Relaxed structures: TiRhBi

In TiRhBi, every Bi atom was replaced by P or Sb. Each began in the structure of TiRhBi, and the atoms and the lattice relaxed within its symmetry.

TiRhBi (F-43m), relaxed in PBEsol (VASP):
{"group": "F-43m", "cell": {"a": 6.193}, "sites": [["Bi", "4b", 0, 0, 0.5], ["Rh", "4c", 0.25, 0.25, 0.25], ["Ti", "4a", 0, 0, 0]]}

TiRhBi (F-43m), relaxed in LDA (GPAW):
{"group": "F-43m", "cell": {"a": 6.145}, "sites": [["Bi", "4b", 0, 0, 0.5], ["Rh", "4c", 0.25, 0.25, 0.25], ["Ti", "4a", 0, 0, 0]]}

TiRhBi (F-43m), relaxed in MS2 (GPAW):
{"group": "F-43m", "cell": {"a": 6.208}, "sites": [["Bi", "4b", 0, 0, 0.5], ["Rh", "4c", 0.25, 0.25, 0.25], ["Ti", "4a", 0, 0, 0]]}

TiRhBi (F-43m), relaxed in vdW-DF (SIESTA):
{"group": "F-43m", "cell": {"a": 6.392}, "sites": [["Bi", "4b", 0, 0, 0.5], ["Rh", "4c", 0.25, 0.25, 0.25], ["Ti", "4a", 0, 0, 0]]}

TiRhP (F-43m), relaxed in LDA (GPAW):
{"group": "F-43m", "cell": {"a": 5.662}, "sites": [["P", "4b", 0, 0, 0.5], ["Rh", "4c", 0.25, 0.25, 0.25], ["Ti", "4a", 0, 0, 0]]}

TiRhP (F-43m), relaxed in MS2 (GPAW):
{"group": "F-43m", "cell": {"a": 5.734}, "sites": [["P", "4b", 0, 0, 0.5], ["Rh", "4c", 0.25, 0.25, 0.25], ["Ti", "4a", 0, 0, 0]]}

TiRhP (F-43m), relaxed in vdW-DF (SIESTA):
{"group": "F-43m", "cell": {"a": 5.839}, "sites": [["P", "4b", 0, 0, 0.5], ["Rh", "4c", 0.25, 0.25, 0.25], ["Ti", "4a", 0, 0, 0]]}

TiRhSb (F-43m), relaxed in r2SCAN (VASP):
{"group": "F-43m", "cell": {"a": 6.107}, "sites": [["Rh", "4c", 0.25, 0.25, 0.25], ["Sb", "4b", 0, 0, 0.5], ["Ti", "4a", 0, 0, 0]]}

TiRhSb (F-43m), relaxed in LDA (GPAW):
{"group": "F-43m", "cell": {"a": 6.021}, "sites": [["Rh", "4c", 0.25, 0.25, 0.25], ["Sb", "4b", 0, 0, 0.5], ["Ti", "4a", 0, 0, 0]]}

TiRhSb (F-43m), relaxed in MS2 (GPAW):
{"group": "F-43m", "cell": {"a": 6.083}, "sites": [["Rh", "4c", 0.25, 0.25, 0.25], ["Sb", "4b", 0, 0, 0.5], ["Ti", "4a", 0, 0, 0]]}

TiRhSb (F-43m), relaxed in vdW-DF (SIESTA):
{"group": "F-43m", "cell": {"a": 6.25}, "sites": [["Rh", "4c", 0.25, 0.25, 0.25], ["Sb", "4b", 0, 0, 0.5], ["Ti", "4a", 0, 0, 0]]}

TiRhSb (F-43m), held on the lattice of TiRhBi, relaxed in r2SCAN (VASP):
{"group": "F-43m", "cell": {"a": 6.237}, "sites": [["Rh", "4c", 0.25, 0.25, 0.25], ["Sb", "4b", 0, 0, 0.5], ["Ti", "4a", 0, 0, 0]]}

TiRhSb (F-43m), held on the lattice of TiRhBi, relaxed in PBEsol (VASP):
{"group": "F-43m", "cell": {"a": 6.193}, "sites": [["Rh", "4c", 0.25, 0.25, 0.25], ["Sb", "4b", 0, 0, 0.5], ["Ti", "4a", 0, 0, 0]]}

TiRhSb (F-43m), held on the lattice of TiRhBi, relaxed in LDA (GPAW):
{"group": "F-43m", "cell": {"a": 6.144}, "sites": [["Rh", "4c", 0.25, 0.25, 0.25], ["Sb", "4b", 0, 0, 0.5], ["Ti", "4a", 0, 0, 0]]}

TiRhSb (F-43m), held on the lattice of TiRhBi, relaxed in MS2 (GPAW):
{"group": "F-43m", "cell": {"a": 6.208}, "sites": [["Rh", "4c", 0.25, 0.25, 0.25], ["Sb", "4b", 0, 0, 0.5], ["Ti", "4a", 0, 0, 0]]}

TiRhSb (F-43m), held on the lattice of TiRhBi, relaxed in vdW-DF (SIESTA):
{"group": "F-43m", "cell": {"a": 6.392}, "sites": [["Rh", "4c", 0.25, 0.25, 0.25], ["Sb", "4b", 0, 0, 0.5], ["Ti", "4a", 0, 0, 0]]}
